Relaxed structures: Pt2SSe2Te

The amount of As in Pt2SSe2Te was varied, by putting it in place of one Te atom in cells of 48 and 24 atoms. In each cell the atoms and the lattice relaxed.

As substituting for Te in Pt2SSe2Te (Pm), 12.5% As, relaxed in PBE+D3(BJ):
48
Lattice="0.0278 -7.5634 6.5492 0.0278 7.5634 6.5492 -9.7816 0 6.4999" pbc="T T T"
Te -1.419 0 2.18
Pt 0.012 -3.794 4.417
Pt -4.973 0 4.359
Pt 0.012 3.794 4.417
S -1.081 -1.891 5.488
S -1.081 1.891 5.488
Se -3.493 -3.777 6.51
Se -8.379 0 6.502
Se -3.498 0 6.518
Se -3.493 3.777 6.51
Pt -4.866 -1.896 7.546
Pt -4.866 1.896 7.546
Te -6.319 -3.804 8.677
Te -1.4 -3.777 8.705
Te -6.315 0 8.678
Te -1.399 0 8.704
Te -6.319 3.804 8.677
Te -1.4 3.777 8.705
Se -3.73 -5.694 9.797
Se -8.568 -1.898 9.783
Se -3.699 -1.896 9.802
Se -8.568 1.898 9.783
Se -3.699 1.896 9.802
Se -3.73 5.694 9.797
Pt -4.911 -3.781 10.949
Pt -9.751 0 10.941
Pt -4.898 0 10.947
Pt -4.911 3.781 10.949
Pt 0.03 0 10.971
S -6.015 -5.672 12.004
S -6.004 -1.877 12.022
S -1.068 -1.891 12.036
S -6.004 1.877 12.022
S -1.068 1.891 12.036
S -6.015 5.672 12.004
Se -8.352 -3.784 13.043
Se -8.352 3.784 13.043
Se -8.311 0 13.099
Se -3.475 0 13.084
Pt -9.719 -5.673 14.085
Pt -9.709 -1.889 14.083
Pt -4.855 -1.85 14.119
Pt -4.855 1.85 14.119
Pt -9.709 1.889 14.083
Pt -9.719 5.673 14.085
As -6.164 0 15.208
Se -8.524 -1.862 16.316
Se -8.524 1.862 16.316

As substituting for Te in Pt2SSe2Te (Pm), 25% As, relaxed in PBE+D3(BJ):
24
Lattice="-4.8605 0 6.5214 4.8968 0 6.5564 4.8786 7.5489 0.0175" pbc="T T T"
As -1.309 0 2.13
Te 3.45 3.794 2.174
Se 1.16 1.864 3.271
Se 6.039 5.685 3.288
Pt -0.043 0 4.397
Pt -0.017 3.784 4.413
Pt 4.862 3.764 4.431
S -1.12 1.89 5.469
S 3.749 1.873 5.501
S 3.758 5.659 5.487
Se -3.496 0 6.514
Se 1.399 3.776 6.518
Se 6.277 3.773 6.535
Se 1.452 0 6.608
Pt 4.894 1.845 7.601
Pt 0.046 1.893 7.567
Pt 0.016 5.703 7.584
Pt 4.925 5.656 7.584
Te -1.403 0 8.704
Te 3.468 3.755 8.712
Se 1.233 1.872 9.804
Se 6.111 5.677 9.822
Pt 0.004 0 10.954
S 3.767 5.676 12.04
